Relaxed structures: WMoN2

The amount of B in WMoN2 was varied, by putting it in place of one N atom (site 3 of 4) in cells of 32 and 8 atoms. In each cell the atoms and the lattice relaxed.

WMoN2 (P3m1), relaxed in r2SCAN (VASP):
{"group": "P3m1", "cell": {"a": 2.848, "c": 11.519}, "sites": [["Mo", "1a", 0, 0, 0.7515], ["Mo", "1a", 0, 0, 0.9976], ["N", "1b", "1/3", "2/3", 0.6292], ["N", "1b", "1/3", "2/3", 0.8712], ["N", "1c", "2/3", "1/3", 0.1319], ["N", "1c", "2/3", "1/3", 0.3677], ["W", "1a", 0, 0, 0.2488], ["W", "1a", 0, 0, 0.5022]]}

B substituting for N (site 3 of 4) in WMoN2 (P3m1), 6.25% B, relaxed in PBE (VASP):
{"group": "P3m1", "cell": {"a": 5.74, "c": 11.515}, "sites": [["B", "1a", 0, 0, 0.1253], ["Mo", "1c", "2/3", "1/3", 0.7518], ["Mo", "1c", "2/3", "1/3", 0.998], ["Mo", "3d", 0.1664, 0.3327, 0.999], ["Mo", "3d", 0.1666, 0.3331, 0.7513], ["N", "1a", 0, 0, 0.3688], ["N", "1b", "1/3", "2/3", 0.6272], ["N", "1b", "1/3", "2/3", 0.8654], ["N", "3d", 0.0019, 0.501, 0.131], ["N", "3d", 0.3334, 0.1667, 0.8727], ["N", "3d", 0.3335, 0.1667, 0.6294], ["N", "3d", 0.5022, 0.0044, 0.3701], ["W", "1c", "2/3", "1/3", 0.2482], ["W", "1c", "2/3", "1/3", 0.5014], ["W", "3d", 0.1665, 0.333, 0.502], ["W", "3d", 0.167, 0.3339, 0.249]]}

B substituting for N (site 3 of 4) in WMoN2 (P3m1), 6.25% B, relaxed in r2SCAN (VASP):
{"group": "P3m1", "cell": {"a": 5.715, "c": 11.504}, "sites": [["B", "1a", 0, 0, 0.1262], ["Mo", "1c", "2/3", "1/3", 0.7517], ["Mo", "1c", "2/3", "1/3", 0.9981], ["Mo", "3d", 0.1649, 0.3297, 0.9994], ["Mo", "3d", 0.1666, 0.3332, 0.7512], ["N", "1a", 0, 0, 0.3683], ["N", "1b", "1/3", "2/3", 0.6278], ["N", "1b", "1/3", "2/3", 0.8654], ["N", "3d", 0.0019, 0.501, 0.1318], ["N", "3d", 0.3333, "1/6", 0.8717], ["N", "3d", 0.3335, 0.1668, 0.6299], ["N", "3d", 0.5021, 0.0043, 0.3695], ["W", "1c", "2/3", "1/3", 0.2484], ["W", "1c", "2/3", "1/3", 0.5012], ["W", "3d", 0.1662, 0.3324, 0.5018], ["W", "3d", 0.1669, 0.3338, 0.249]]}

B substituting for N (site 3 of 4) in WMoN2 (P3m1), 25% B, relaxed in PBE (VASP):
8
Lattice="1.4446 -2.5021 0 -2.8892 0 0 0 0 -11.6021" pbc="T T T"
Mo 0 0 -11.577
N -1.445 -0.834 -10.043
Mo 0 0 -8.702
N -1.445 -0.834 -7.296
W 0 0 -5.837
N 0 -1.668 -4.372
W 0 0 -2.932
B 0 -1.668 -1.452

B substituting for N (site 3 of 4) in WMoN2 (P3m1), 25% B, relaxed in r2SCAN (VASP):
8
Lattice="1.4388 -2.4921 0 -2.8776 0 0 0 0 -11.5827" pbc="T T T"
Mo 0 0 -11.563
N -1.439 -0.831 -10.023
Mo 0 0 -8.685
N -1.439 -0.831 -7.29
W 0 0 -5.823
N 0 -1.661 -4.363
W 0 0 -2.923
B 0 -1.661 -1.453
